Relaxed structures: GeSi2N4

One point defect at a time was put into GeSi2N4: Si vacancy (4-fold site); Si-on-Ge antisite (6-fold site). The perfect cell has 28 atoms. Its lattice was held, and the atoms relaxed.

A neutral Si vacancy (4-fold site) in GeSi2N4 (R3m), 28-atom cell, spin-polarized, relaxed in PBE (VASP):
27
Lattice="-5.616 0 0 -2.808 4.8636 0 2.808 1.6212 -9.2218" pbc="T T T"
Ge -2.808 1.621 -9.206
Ge -2.808 4.864 -8.734
N 0 1.353 -7.324
N -2.808 1.621 -7.323
N -3.98 4.187 -7.324
N -1.636 4.187 -7.324
Si -2.808 3.247 -6.291
Si -4.208 5.672 -6.291
Si -1.408 5.672 -6.291
N -4.117 2.377 -5.293
N -1.499 2.377 -5.293
N -5.616 4.974 -5.293
N -2.808 4.864 -5.164
Ge 0 3.242 -4.621
Ge -2.808 1.621 -4.018
Si -2.808 4.864 -3.422
N -4.165 0.838 -2.842
N -1.451 0.838 -2.842
N -2.808 3.188 -2.842
N -5.616 3.242 -2.74
Si -4.208 2.429 -1.745
Si -1.408 2.429 -1.745
Si -5.616 4.869 -1.745
N -2.808 1.621 -0.93
N -5.616 1.729 -0.704
N -6.927 3.999 -0.704
N -4.305 3.999 -0.704

A neutral Si-on-Ge antisite (6-fold site) in GeSi2N4 (R3m), 28-atom cell, relaxed in PBE (VASP):
28
Lattice="-5.616 0 0 -2.808 4.8636 0 2.808 1.6212 -9.2218" pbc="T T T"
Ge -2.808 4.864 -8.647
Si 0 3.242 -8.046
N 0 1.559 -7.397
N -4.158 4.084 -7.397
N -1.458 4.084 -7.397
N -2.808 1.621 -7.332
Si -2.808 3.234 -6.318
Si -4.219 5.679 -6.318
Si -1.397 5.679 -6.318
N -2.808 4.864 -5.283
N -4.075 2.353 -5.23
N -1.541 2.353 -5.23
N -5.616 5.022 -5.23
Ge 0 3.242 -4.613
Si -2.808 1.621 -4.037
Si -2.808 4.864 -3.459
N -4.121 0.863 -2.86
N -1.495 0.863 -2.86
N -2.808 3.138 -2.86
N -5.616 3.242 -2.731
Si -4.21 2.431 -1.749
Si -1.406 2.431 -1.749
Si -5.616 4.866 -1.749
N -2.808 1.621 -0.674
N -5.616 1.738 -0.694
N -6.918 3.994 -0.694
N -4.314 3.994 -0.694
Ge -2.808 4.864 -0.014
